Computed properties of SrBi2Al2O7 (R32)

The starting structure is a calculated one from the Open Quantum Materials Database.

Method
Structure relaxed by r2SCAN in our DFT code. Also run on that structure: the hybrid HSE06 (our DFT code). Relaxed separately: PBEsol (our DFT code) and the machine-learned potential MACE-MPA-0.

Computing times, on virtual CPUs of a shared AMD EPYC server
Method | k-points | One run
r2SCAN (our DFT code) | 5×5×5 | 53 s on 1 CPU
PBEsol (our DFT code) | 5×5×5 | 35 s on 1 CPU
r2SCAN (our DFT code, second run) | 5×5×5 | 26 s on 1 CPU
MS-PBEl (VASP) | 5×5×5 | not given
HSE06 (our DFT code) | 3×3×3 | 67 s on 1 CPU
DD-r2SCANH (our DFT code) | 3×3×3 | 84 s on 1 CPU
HSE06+BSE (VASP) | 5×5×5 | not given
MACE-MPA-0 | n/a | under 1 s on 1 CPU
One run is the wall time to compute the 12-atom cell from scratch, at fixed geometry with those k-points, plus any analysis of its bands, orbitals and charges, which differs between methods. One run of DD-r2SCANH (our DFT code) leaves out the run for its permittivity. The time of a method with +BSE in its name includes its semilocal bands and screening, but not the run whose gap it borrows.

Spin-orbit coupling is left out of the properties listed below, though the crystal holds Bi.

Properties
Band gap (eV): r2SCAN gives 3.87, HSE06 gives 4.59, PBEsol gives 3.32
Formation energy (eV/atom): r2SCAN gives −2.424, PBEsol gives −2.257, MACE-MPA-0 gives −2.378
Volume per atom (Å³): r2SCAN gives 16.59, PBEsol gives 16.48, MACE-MPA-0 gives 17.37
Mean static permittivity: r2SCAN gives 11.7
Harmonic-mean electron mass (m_e): r2SCAN gives 0.869, PBEsol gives 0.874
Mean electronic permittivity: r2SCAN gives 3.43, PBEsol gives 3.72

In r2SCAN the gap is nearly direct; the valence edge is mainly O p; the conduction edge is mainly Bi p and O p. The hybrid DD-r2SCANH in our DFT code disagrees on the band gap, giving 5.87 eV. Excitons were added by the Bethe-Salpeter equation (HSE06+BSE, in VASP), on PBEsol bands moved rigidly to the gap of HSE06. In tests, such excitons' binding energies lay up to 35% above those of published calculations. The ions are held still. In a polar crystal their screening weakens the real binding, at times severalfold if it is well under 1 eV. The equation's k-mesh and limited bands can put its refractive index 5% off, or 10% near the absorption edge. HSE06's gap is often 1 to 3 eV too narrow in a wide-gap crystal, and about 1 eV in a thin film, which puts the excitons too low by as much, and an index up to 15% too high. In HSE06+BSE, the lowest direct exciton's binding energy is 0.71 eV, the lowest bright exciton's energy is 3.90 eV and the mean refractive index at 589 nm is 2.05. The binding energy counts from the smallest direct gap, and that exciton is bright.

Stability
At 0 K, r2SCAN finds no imaginary vibration at the zone centre, though PBEsol finds a vibration that is very soft or unstable.

Structure
The crystal is trigonal, R32 (No. 155, hexagonal axes), with a = 5.433 Å, c = 23.371 Å. Its sites are O 3b (0, 0, 1/2), 18f (0.0094, 0.3777, 0.0681); Al 6c (0, 0, 0.4254); Sr 3a (0, 0, 0); Bi 6c (0, 0, 0.2178). Sr has 6 O at 2.58 Å; Al has 4 O at 1.74 to 1.76 Å; Bi has 3 O at 2.07 Å.